Relaxed structures: GaAs

Films of GaAs with (110) faces were cut to different thicknesses. Each has the bulk's composition, and bare surfaces. The in-plane lattice was held at the bulk's, and all atoms relaxed.

GaAs (Pa-3), relaxed in LDA (GPAW):
{"group": "Pa-3", "cell": {"a": 6.889}, "sites": [["As", "8c", 0.1391, 0.1391, 0.1391], ["Ga", "8c", 0.1584, 0.6584, 0.8416]]}

The (110) surface of GaAs (Pa-3), 4.9 Å film, relaxed in LDA (GPAW):
16
Lattice="6.8895 0 0 0 9.7433 0 0 0 17.6012" pbc="T T F"
As 6.209 8.384 6.494
Ga 2.453 3.569 6.887
As 4.835 3.944 7.037
Ga 5.588 6.253 7.649
As 2.462 1.19 7.774
Ga 4.526 9.456 7.979
As 0.762 4.778 8.196
Ga 0.724 9.204 8.352
Ga 4.169 2.975 9.249
As 4.207 7.402 9.405
Ga 1.082 2.723 9.622
As 5.907 1.246 9.827
Ga 2.143 5.926 9.952
As 1.39 8.236 10.564
Ga 5.897 8.61 10.714
As 2.764 3.795 11.107

The (110) surface of GaAs (Pa-3), 7.3 Å film, relaxed in LDA (GPAW):
24
Lattice="6.8895 0 0 0 9.7433 0 0 0 20.0372" pbc="T T F"
As 6.028 8.538 6.513
As 2.437 1.205 7.24
As 5.151 3.967 7.252
Ga 2.783 3.767 7.407
Ga 5.49 6.362 7.554
Ga 4.415 9.667 8.074
Ga 0.671 9.434 8.165
As 0.923 4.785 8.618
As 3.914 7.398 9.077
Ga 1.243 2.36 9.269
As 5.88 1.343 9.666
Ga 4.78 3.58 9.726
Ga 2.11 6.163 10.311
As 1.009 8.4 10.371
Ga 5.647 7.383 10.768
As 2.975 2.346 10.96
As 5.966 4.958 11.42
Ga 6.219 0.31 11.873
Ga 2.475 0.077 11.964
Ga 1.4 3.381 12.483
Ga 4.106 5.977 12.63
As 1.739 5.777 12.785
As 4.453 8.539 12.797
As 0.862 1.205 13.524

The (110) surface of GaAs (Pa-3), 9.7 Å film, relaxed in LDA (GPAW):
32
Lattice="6.8895 0 0 0 9.7433 0 0 0 22.4732" pbc="T T F"
As 5.923 8.494 6.383
Ga 2.677 3.789 7.31
As 5.047 3.852 7.305
As 2.448 1.196 7.39
Ga 5.677 6.23 7.478
Ga 0.722 9.27 7.877
Ga 4.464 9.599 8.177
As 0.885 4.807 8.608
As 4.139 7.268 9.031
Ga 1.093 2.338 9.281
As 5.824 1.288 9.843
Ga 4.672 3.437 9.807
Ga 2.236 6.258 10.139
As 0.956 8.33 10.096
Ga 5.737 7.315 10.854
As 2.616 2.452 11.148
As 6.061 4.855 11.325
Ga 2.292 9.736 11.619
Ga 5.681 1.049 12.335
As 4.401 8.721 12.377
As 2.379 6.019 12.631
Ga 1.228 3.87 12.667
Ga 4.538 4.969 13.192
As 0.694 0.039 13.442
As 4.33 2.501 13.865
Ga 1.02 7.452 14.296
Ga 4.166 7.781 14.596
Ga 2.232 1.077 14.995
As 5.892 6.111 15.084
As 1.602 3.456 15.168
Ga 6.122 3.518 15.164
As 2.478 8.557 16.09

The (110) surface of GaAs (Pa-3), 12.2 Å film, relaxed in LDA (GPAW):
40
Lattice="6.8895 0 0 0 9.7433 0 0 0 24.9092" pbc="T T F"
As 5.97 8.532 6.4
Ga 2.674 3.741 7.259
As 5.039 3.875 7.296
As 2.45 1.18 7.384
Ga 5.676 6.26 7.471
Ga 0.699 9.306 7.979
Ga 4.482 9.616 8.174
As 0.881 4.808 8.509
As 4.196 7.312 9.07
Ga 1.096 2.368 9.264
Ga 4.65 3.402 9.781
As 5.858 1.276 9.871
Ga 2.252 6.239 10
As 0.989 8.319 10.177
Ga 5.758 7.295 10.926
As 2.593 2.467 11.134
As 5.982 4.827 11.317
Ga 2.365 0.027 11.655
Ga 5.758 0.901 12.38
As 2.492 5.96 12.433
Ga 1.132 3.971 12.529
As 4.398 8.655 12.476
Ga 4.524 4.844 13.254
As 0.907 0.044 13.592
As 4.297 2.404 13.775
Ga 1.131 7.32 13.984
As 5.9 6.296 14.732
Ga 4.638 8.376 14.909
As 1.031 3.595 15.039
Ga 2.239 1.469 15.128
Ga 5.793 2.504 15.645
As 2.693 7.303 15.839
As 6.009 0.064 16.4
Ga 2.407 4.999 16.735
Ga 6.191 5.309 16.93
Ga 1.214 8.355 17.439
As 4.44 3.692 17.525
As 1.85 0.997 17.613
Ga 4.215 1.13 17.65
As 0.919 6.083 18.509
